Relaxed structures: CoPtNi3Al5

In CoPtNi3Al5, one Al atom in 20 (site 5 of 5) was replaced by Ga or Hg. All runs used one cell of 40 atoms, in which the atoms and the lattice relaxed.

CoPtNi3Al5 (P4mm), relaxed in r2SCAN+rVV10:
{"group": "P4mm", "cell": {"a": 2.848, "c": 14.915}, "sites": [["Al", "1b", 0.5, 0.5, 0.1016], ["Al", "1b", 0.5, 0.5, 0.2906], ["Al", "1b", 0.5, 0.5, 0.4835], ["Al", "1b", 0.5, 0.5, 0.7157], ["Al", "1b", 0.5, 0.5, 0.9086], ["Co", "1a", 0, 0, 0.1953], ["Ni", "1a", 0, 0, 0.0056], ["Ni", "1a", 0, 0, 0.3866], ["Ni", "1a", 0, 0, 0.8124], ["Pt", "1a", 0, 0, 0.6001]]}

Ga substituting for Al (site 5 of 5) in CoPtNi3Al5 (P4mm), 1 in 20, relaxed in r2SCAN:
{"group": "I4mm", "cell": {"a": 5.71, "c": 29.907}, "sites": [["Al", "2a", 0, 0, 0.0083], ["Al", "2a", 0, 0, 0.1047], ["Al", "2a", 0, 0, 0.1988], ["Al", "2a", 0, 0, 0.3927], ["Al", "2a", 0, 0, 0.5082], ["Al", "2a", 0, 0, 0.6047], ["Al", "2a", 0, 0, 0.6993], ["Al", "2a", 0, 0, 0.7957], ["Al", "2a", 0, 0, 0.892], ["Al", "4b", 0, 0.5, 0.0083], ["Al", "4b", 0, 0.5, 0.1047], ["Al", "4b", 0, 0.5, 0.1991], ["Al", "4b", 0, 0.5, 0.2957], ["Al", "4b", 0, 0.5, 0.3922], ["Co", "8c", 0.25, 0.25, 0.6523], ["Ga", "2a", 0, 0, 0.2955], ["Ni", "8c", 0.2497, 0.2497, 0.7471], ["Ni", "8c", 0.2499, 0.2499, 0.5568], ["Ni", "8c", 0.2499, 0.2499, 0.3439], ["Pt", "8c", 0.2498, 0.2498, 0.95]]}

Ga substituting for Al (site 5 of 5) in CoPtNi3Al5 (P4mm), 1 in 20, relaxed in PBEsol:
{"group": "I4mm", "cell": {"a": 5.707, "c": 29.858}, "sites": [["Al", "2a", 0, 0, 0.0083], ["Al", "2a", 0, 0, 0.1048], ["Al", "2a", 0, 0, 0.1987], ["Al", "2a", 0, 0, 0.3927], ["Al", "2a", 0, 0, 0.5082], ["Al", "2a", 0, 0, 0.6048], ["Al", "2a", 0, 0, 0.6992], ["Al", "2a", 0, 0, 0.7957], ["Al", "2a", 0, 0, 0.892], ["Al", "4b", 0, 0.5, 0.0082], ["Al", "4b", 0, 0.5, 0.1048], ["Al", "4b", 0, 0.5, 0.199], ["Al", "4b", 0, 0.5, 0.2957], ["Al", "4b", 0, 0.5, 0.3923], ["Co", "8c", 0.2499, 0.2499, 0.6523], ["Ga", "2a", 0, 0, 0.2956], ["Ni", "8c", 0.2498, 0.2498, 0.7472], ["Ni", "8c", 0.2499, 0.2499, 0.344], ["Ni", "8c", 0.2499, 0.2499, 0.5566], ["Pt", "8c", 0.2498, 0.2498, 0.95]]}

Ga substituting for Al (site 5 of 5) in CoPtNi3Al5 (P4mm), 1 in 20, relaxed in r2SCAN+rVV10:
{"group": "I4mm", "cell": {"a": 5.697, "c": 29.843}, "sites": [["Al", "2a", 0, 0, 0.0083], ["Al", "2a", 0, 0, 0.1047], ["Al", "2a", 0, 0, 0.1989], ["Al", "2a", 0, 0, 0.3926], ["Al", "2a", 0, 0, 0.5082], ["Al", "2a", 0, 0, 0.6048], ["Al", "2a", 0, 0, 0.6993], ["Al", "2a", 0, 0, 0.7957], ["Al", "2a", 0, 0, 0.8919], ["Al", "4b", 0, 0.5, 0.0083], ["Al", "4b", 0, 0.5, 0.1047], ["Al", "4b", 0, 0.5, 0.1992], ["Al", "4b", 0, 0.5, 0.2957], ["Al", "4b", 0, 0.5, 0.3922], ["Co", "8c", 0.2499, 0.2499, 0.6523], ["Ga", "2a", 0, 0, 0.2955], ["Ni", "8c", 0.2497, 0.2497, 0.7471], ["Ni", "8c", 0.2499, 0.2499, 0.3439], ["Ni", "8c", 0.2499, 0.2499, 0.5567], ["Pt", "8c", 0.2498, 0.2498, 0.95]]}

Hg substituting for Al (site 5 of 5) in CoPtNi3Al5 (P4mm), 1 in 20, relaxed in r2SCAN:
{"group": "I4mm", "cell": {"a": 5.731, "c": 30.096}, "sites": [["Al", "2a", 0, 0, 0.0084], ["Al", "2a", 0, 0, 0.1039], ["Al", "2a", 0, 0, 0.1981], ["Al", "2a", 0, 0, 0.3935], ["Al", "2a", 0, 0, 0.5086], ["Al", "2a", 0, 0, 0.6039], ["Al", "2a", 0, 0, 0.6967], ["Al", "2a", 0, 0, 0.7959], ["Al", "2a", 0, 0, 0.895], ["Al", "4b", 0, 0.5, 0.0084], ["Al", "4b", 0, 0.5, 0.1039], ["Al", "4b", 0, 0.5, 0.1978], ["Al", "4b", 0, 0.5, 0.296], ["Al", "4b", 0, 0.5, 0.3937], ["Co", "8c", 0.2492, 0.2492, 0.1509], ["Hg", "2a", 0, 0, 0.2959], ["Ni", "8c", 0.2402, 0.2402, 0.7443], ["Ni", "8c", 0.2403, 0.2403, 0.8475], ["Ni", "8c", 0.25, 0.25, 0.0565], ["Pt", "8c", 0.2494, 0.2494, 0.451]]}

Hg substituting for Al (site 5 of 5) in CoPtNi3Al5 (P4mm), 1 in 20, relaxed in PBEsol:
{"group": "I4mm", "cell": {"a": 5.728, "c": 30.038}, "sites": [["Al", "2a", 0, 0, 0.0083], ["Al", "2a", 0, 0, 0.104], ["Al", "2a", 0, 0, 0.1982], ["Al", "2a", 0, 0, 0.3933], ["Al", "2a", 0, 0, 0.5085], ["Al", "2a", 0, 0, 0.6041], ["Al", "2a", 0, 0, 0.6966], ["Al", "2a", 0, 0, 0.7959], ["Al", "2a", 0, 0, 0.8951], ["Al", "4b", 0, 0.5, 0.0084], ["Al", "4b", 0, 0.5, 0.1041], ["Al", "4b", 0, 0.5, 0.1977], ["Al", "4b", 0, 0.5, 0.2959], ["Al", "4b", 0, 0.5, 0.3938], ["Co", "8c", 0.249, 0.249, 0.1509], ["Hg", "2a", 0, 0, 0.2959], ["Ni", "8c", 0.2401, 0.2401, 0.7444], ["Ni", "8c", 0.2402, 0.2402, 0.8475], ["Ni", "8c", 0.25, 0.25, 0.0563], ["Pt", "8c", 0.2493, 0.2493, 0.451]]}

Hg substituting for Al (site 5 of 5) in CoPtNi3Al5 (P4mm), 1 in 20, relaxed in r2SCAN+rVV10:
{"group": "I4mm", "cell": {"a": 5.716, "c": 30.041}, "sites": [["Al", "2a", 0, 0, 0.0084], ["Al", "2a", 0, 0, 0.1039], ["Al", "2a", 0, 0, 0.1982], ["Al", "2a", 0, 0, 0.3934], ["Al", "2a", 0, 0, 0.5086], ["Al", "2a", 0, 0, 0.604], ["Al", "2a", 0, 0, 0.6968], ["Al", "2a", 0, 0, 0.7959], ["Al", "2a", 0, 0, 0.8949], ["Al", "4b", 0, 0.5, 0.0085], ["Al", "4b", 0, 0.5, 0.104], ["Al", "4b", 0, 0.5, 0.1978], ["Al", "4b", 0, 0.5, 0.2959], ["Al", "4b", 0, 0.5, 0.3937], ["Co", "8c", 0.2492, 0.2492, 0.1509], ["Hg", "2a", 0, 0, 0.2959], ["Ni", "8c", 0.2404, 0.2404, 0.7443], ["Ni", "8c", 0.2405, 0.2405, 0.8475], ["Ni", "8c", 0.25, 0.25, 0.0564], ["Pt", "8c", 0.2494, 0.2494, 0.451]]}
